Relaxed structures: Sc4InAl3N8

In Sc4InAl3N8, every In atom was replaced by Ga or Y. Each began in the structure of Sc4InAl3N8, and the atoms and the lattice relaxed within its symmetry.

Sc4InAl3N8 (R3m), relaxed in PBEsol (our DFT code):
{"group": "R3m", "cell": {"a": 3.071, "c": 60.318}, "sites": [["Al", "3a", 0, 0, 0.5017], ["Al", "3a", 0, 0, 0.7506], ["Al", "3a", 0, 0, 0.8734], ["In", "3a", 0, 0, 0.1262], ["N", "3a", 0, 0, 0.0653], ["N", "3a", 0, 0, 0.1876], ["N", "3a", 0, 0, 0.312], ["N", "3a", 0, 0, 0.4356], ["N", "3a", 0, 0, 0.5587], ["N", "3a", 0, 0, 0.6886], ["N", "3a", 0, 0, 0.8168], ["N", "3a", 0, 0, 0.9354], ["Sc", "3a", 0, 0, 0.0003], ["Sc", "3a", 0, 0, 0.247], ["Sc", "3a", 0, 0, 0.377], ["Sc", "3a", 0, 0, 0.6237]]}

Sc4InAl3N8 (R3m), relaxed in N12 (VASP):
{"group": "R3m", "cell": {"a": 3.051, "c": 59.982}, "sites": [["Al", "3a", 0, 0, 0.5018], ["Al", "3a", 0, 0, 0.7507], ["Al", "3a", 0, 0, 0.8733], ["In", "3a", 0, 0, 0.1263], ["N", "3a", 0, 0, 0.0655], ["N", "3a", 0, 0, 0.1875], ["N", "3a", 0, 0, 0.312], ["N", "3a", 0, 0, 0.4355], ["N", "3a", 0, 0, 0.5584], ["N", "3a", 0, 0, 0.6888], ["N", "3a", 0, 0, 0.8171], ["N", "3a", 0, 0, 0.9352], ["Sc", "3a", 0, 0, 0.0004], ["Sc", "3a", 0, 0, 0.2468], ["Sc", "3a", 0, 0, 0.3772], ["Sc", "3a", 0, 0, 0.6236]]}

Sc4InAl3N8 (R3m), relaxed in HSE06 (our DFT code):
{"group": "R3m", "cell": {"a": 3.074, "c": 60.359}, "sites": [["Al", "3a", 0, 0, 0.5016], ["Al", "3a", 0, 0, 0.7509], ["Al", "3a", 0, 0, 0.8731], ["In", "3a", 0, 0, 0.1263], ["N", "3a", 0, 0, 0.0656], ["N", "3a", 0, 0, 0.1873], ["N", "3a", 0, 0, 0.312], ["N", "3a", 0, 0, 0.436], ["N", "3a", 0, 0, 0.5584], ["N", "3a", 0, 0, 0.6888], ["N", "3a", 0, 0, 0.8166], ["N", "3a", 0, 0, 0.9352], ["Sc", "3a", 0, 0, 0.0004], ["Sc", "3a", 0, 0, 0.2467], ["Sc", "3a", 0, 0, 0.3773], ["Sc", "3a", 0, 0, 0.6236]]}

Sc4GaAl3N8 (R3m), relaxed in PBEsol (our DFT code):
{"group": "R3m", "cell": {"a": 3.034, "c": 59.445}, "sites": [["Al", "3a", 0, 0, 0.4994], ["Al", "3a", 0, 0, 0.753], ["Al", "3a", 0, 0, 0.8717], ["Ga", "3a", 0, 0, 0.1263], ["N", "3a", 0, 0, 0.0675], ["N", "3a", 0, 0, 0.1855], ["N", "3a", 0, 0, 0.3124], ["N", "3a", 0, 0, 0.4389], ["N", "3a", 0, 0, 0.5573], ["N", "3a", 0, 0, 0.6899], ["N", "3a", 0, 0, 0.8137], ["N", "3a", 0, 0, 0.9349], ["Sc", "3a", 0, 0, 0.0011], ["Sc", "3a", 0, 0, 0.2461], ["Sc", "3a", 0, 0, 0.3787], ["Sc", "3a", 0, 0, 0.6236]]}

Sc4GaAl3N8 (R3m), relaxed in HSE06 (our DFT code):
{"group": "R3m", "cell": {"a": 3.037, "c": 59.487}, "sites": [["Al", "3a", 0, 0, 0.4993], ["Al", "3a", 0, 0, 0.7533], ["Al", "3a", 0, 0, 0.8714], ["Ga", "3a", 0, 0, 0.1264], ["N", "3a", 0, 0, 0.0677], ["N", "3a", 0, 0, 0.1853], ["N", "3a", 0, 0, 0.3124], ["N", "3a", 0, 0, 0.4391], ["N", "3a", 0, 0, 0.557], ["N", "3a", 0, 0, 0.6901], ["N", "3a", 0, 0, 0.8136], ["N", "3a", 0, 0, 0.9347], ["Sc", "3a", 0, 0, 0.0012], ["Sc", "3a", 0, 0, 0.2458], ["Sc", "3a", 0, 0, 0.3789], ["Sc", "3a", 0, 0, 0.6235]]}

Sc4YAl3N8 (R3m), relaxed in r2SCAN (our DFT code):
{"group": "R3m", "cell": {"a": 3.111, "c": 60.732}, "sites": [["Al", "3a", 0, 0, 0.5024], ["Al", "3a", 0, 0, 0.7501], ["Al", "3a", 0, 0, 0.8737], ["N", "3a", 0, 0, 0.0649], ["N", "3a", 0, 0, 0.1881], ["N", "3a", 0, 0, 0.3119], ["N", "3a", 0, 0, 0.4352], ["N", "3a", 0, 0, 0.5589], ["N", "3a", 0, 0, 0.6884], ["N", "3a", 0, 0, 0.8174], ["N", "3a", 0, 0, 0.9354], ["Sc", "3a", 0, 0, 0.0001], ["Sc", "3a", 0, 0, 0.2471], ["Sc", "3a", 0, 0, 0.3767], ["Sc", "3a", 0, 0, 0.6236], ["Y", "3a", 0, 0, 0.1262]]}

Sc4YAl3N8 (R3m), relaxed in PBEsol (our DFT code):
{"group": "R3m", "cell": {"a": 3.1, "c": 60.406}, "sites": [["Al", "3a", 0, 0, 0.1261], ["Al", "3a", 0, 0, 0.25], ["Al", "3a", 0, 0, 0.4977], ["N", "3a", 0, 0, 0.0645], ["N", "3a", 0, 0, 0.1828], ["N", "3a", 0, 0, 0.3117], ["N", "3a", 0, 0, 0.4409], ["N", "3a", 0, 0, 0.5649], ["N", "3a", 0, 0, 0.6881], ["N", "3a", 0, 0, 0.8119], ["N", "3a", 0, 0, 0.9353], ["Sc", "3a", 0, 0, 0.3763], ["Sc", "3a", 0, 0, 0.6235], ["Sc", "3a", 0, 0, 0.7527], ["Sc", "3a", 0, 0, 0.9999], ["Y", "3a", 0, 0, 0.8738]]}

Sc4YAl3N8 (R3m), relaxed in N12 (VASP):
{"group": "R3m", "cell": {"a": 3.082, "c": 60.039}, "sites": [["Al", "3a", 0, 0, 0.5023], ["Al", "3a", 0, 0, 0.75], ["Al", "3a", 0, 0, 0.8738], ["N", "3a", 0, 0, 0.0648], ["N", "3a", 0, 0, 0.1881], ["N", "3a", 0, 0, 0.3119], ["N", "3a", 0, 0, 0.4351], ["N", "3a", 0, 0, 0.5589], ["N", "3a", 0, 0, 0.6884], ["N", "3a", 0, 0, 0.8174], ["N", "3a", 0, 0, 0.9354], ["Sc", "3a", 0, 0, 0.0001], ["Sc", "3a", 0, 0, 0.2471], ["Sc", "3a", 0, 0, 0.3766], ["Sc", "3a", 0, 0, 0.6237], ["Y", "3a", 0, 0, 0.1262]]}

Sc4YAl3N8 (R3m), relaxed in HSE06 (our DFT code):
{"group": "R3m", "cell": {"a": 3.105, "c": 60.537}, "sites": [["Al", "3a", 0, 0, 0.1263], ["Al", "3a", 0, 0, 0.2499], ["Al", "3a", 0, 0, 0.4977], ["N", "3a", 0, 0, 0.0646], ["N", "3a", 0, 0, 0.1827], ["N", "3a", 0, 0, 0.3116], ["N", "3a", 0, 0, 0.4411], ["N", "3a", 0, 0, 0.5647], ["N", "3a", 0, 0, 0.6881], ["N", "3a", 0, 0, 0.812], ["N", "3a", 0, 0, 0.9351], ["Sc", "3a", 0, 0, 0.3764], ["Sc", "3a", 0, 0, 0.6233], ["Sc", "3a", 0, 0, 0.7529], ["Sc", "3a", 0, 0, 0.9999], ["Y", "3a", 0, 0, 0.8737]]}

Sc4GaAl3N8 (R3m), held on the lattice of Sc4InAl3N8, relaxed in r2SCAN (our DFT code):
{"group": "R3m", "cell": {"a": 3.08, "c": 60.552}, "sites": [["Al", "3a", 0, 0, 0.4994], ["Al", "3a", 0, 0, 0.7532], ["Al", "3a", 0, 0, 0.8716], ["Ga", "3a", 0, 0, 0.1263], ["N", "3a", 0, 0, 0.0676], ["N", "3a", 0, 0, 0.1854], ["N", "3a", 0, 0, 0.3124], ["N", "3a", 0, 0, 0.439], ["N", "3a", 0, 0, 0.5571], ["N", "3a", 0, 0, 0.69], ["N", "3a", 0, 0, 0.8136], ["N", "3a", 0, 0, 0.9348], ["Sc", "3a", 0, 0, 0.0012], ["Sc", "3a", 0, 0, 0.246], ["Sc", "3a", 0, 0, 0.3788], ["Sc", "3a", 0, 0, 0.6236]]}

Sc4GaAl3N8 (R3m), held on the lattice of Sc4InAl3N8, relaxed in PBEsol (our DFT code):
{"group": "R3m", "cell": {"a": 3.071, "c": 60.318}, "sites": [["Al", "3a", 0, 0, 0.1281], ["Al", "3a", 0, 0, 0.2471], ["Al", "3a", 0, 0, 0.5006], ["Ga", "3a", 0, 0, 0.8738], ["N", "3a", 0, 0, 0.065], ["N", "3a", 0, 0, 0.1863], ["N", "3a", 0, 0, 0.3102], ["N", "3a", 0, 0, 0.4425], ["N", "3a", 0, 0, 0.5612], ["N", "3a", 0, 0, 0.6876], ["N", "3a", 0, 0, 0.8144], ["N", "3a", 0, 0, 0.9327], ["Sc", "3a", 0, 0, 0.3763], ["Sc", "3a", 0, 0, 0.6215], ["Sc", "3a", 0, 0, 0.7538], ["Sc", "3a", 0, 0, 0.9989]]}

Sc4GaAl3N8 (R3m), held on the lattice of Sc4InAl3N8, relaxed in HSE06 (our DFT code):
{"group": "R3m", "cell": {"a": 3.074, "c": 60.358}, "sites": [["Al", "3a", 0, 0, 0.4994], ["Al", "3a", 0, 0, 0.7532], ["Al", "3a", 0, 0, 0.8716], ["Ga", "3a", 0, 0, 0.1263], ["N", "3a", 0, 0, 0.0676], ["N", "3a", 0, 0, 0.1854], ["N", "3a", 0, 0, 0.3124], ["N", "3a", 0, 0, 0.439], ["N", "3a", 0, 0, 0.5572], ["N", "3a", 0, 0, 0.69], ["N", "3a", 0, 0, 0.8136], ["N", "3a", 0, 0, 0.9348], ["Sc", "3a", 0, 0, 0.0012], ["Sc", "3a", 0, 0, 0.246], ["Sc", "3a", 0, 0, 0.3788], ["Sc", "3a", 0, 0, 0.6236]]}
